Triclinic TaW3Co6 from first principles

TaW3Co6 was built from Ta2Co3 (Fdd2) by replacing 75% of the Ta by W in an ordered pattern.

Method
Our DFT code relaxed the cell in r2SCAN, with our DFT code's soft PAW datasets, plane waves to 500 eV, Gaussian smearing of 0.1 eV. That geometry also served for the hybrid HSE06 (our DFT code).

Computing times, on virtual CPUs of a shared AMD EPYC server
Method | k-points | One run
r2SCAN (our DFT code) | 7×7×7 | 3.3 min on 2 CPUs
r2SCAN (VASP) | 7×7×7 | not given
r2SCAN (our DFT code, second run) | 7×7×7 | 3.3 min on 1 CPU
HSE06 (our DFT code) | 7×7×7 | 3.9 min on 8 CPUs
One run is the wall time to compute the 10-atom cell from scratch, at fixed geometry with those k-points, plus any analysis of its bands, orbitals and charges, which differs between methods.

The properties listed below are for a state with no moment on Co. HSE06 tends to make a metal's bands too wide and its moments too large, so a GGA is often nearer to measurement. The density of states is a broadened average over interpolated bands, and can be 20% or more from the value at the Fermi level itself. The k-mesh alone can make changes of about 3% in the density of states, so its trend here is hardly resolved.

Properties
Property | Method and value
Formation energy (eV/atom) | r2SCAN gives 0.164
Volume per atom (Å³) | r2SCAN gives 12.52
Density of states within 0.4 eV of E_F (states/eV per atom) | r2SCAN gives 0.80, HSE06 gives 0.53

It has no band gap in r2SCAN, and the states at the Fermi level are mainly Co d and W d. It has none in HSE06 either. PBEsol in our DFT code disagrees on the formation energy, giving −0.030 eV/atom. The machine-learned potential PET-OMat-S disagrees on the formation energy, giving 0.018 eV/atom. The force field EAM has no result, as it relaxes the crystal to another structure.

Stability
At 0 K, the machine-learned potential PET-OMat-S finds no imaginary vibration in a supercell of 80 atoms. In r2SCAN it is unstable against its elements.

Structure
{"space_group": "P1 (No. 1)", "abc_angstrom": [4.852, 4.859, 6.419], "angles": [102.56, 102.54, 115.13], "sites": [["Co", "1a", 0.1063, 0.1046, 0.9975], ["Co", "1a", 0.3621, 0.8626, 0.5009], ["Co", "1a", 0.527, 0.6352, 0.2098], ["Co", "1a", 0.429, 0.3193, 0.793], ["Co", "1a", 0.8846, 0.2796, 0.7151], ["Co", "1a", 0.5651, 0.1777, 0.2877], ["Ta", "1a", 0.1226, 0.2693, 0.4011], ["W", "1a", 0.8752, 0.7282, 0.5978], ["W", "1a", 0.5219, 0.8737, 0.8992], ["W", "1a", 0.9799, 0.6236, 0.0979]]}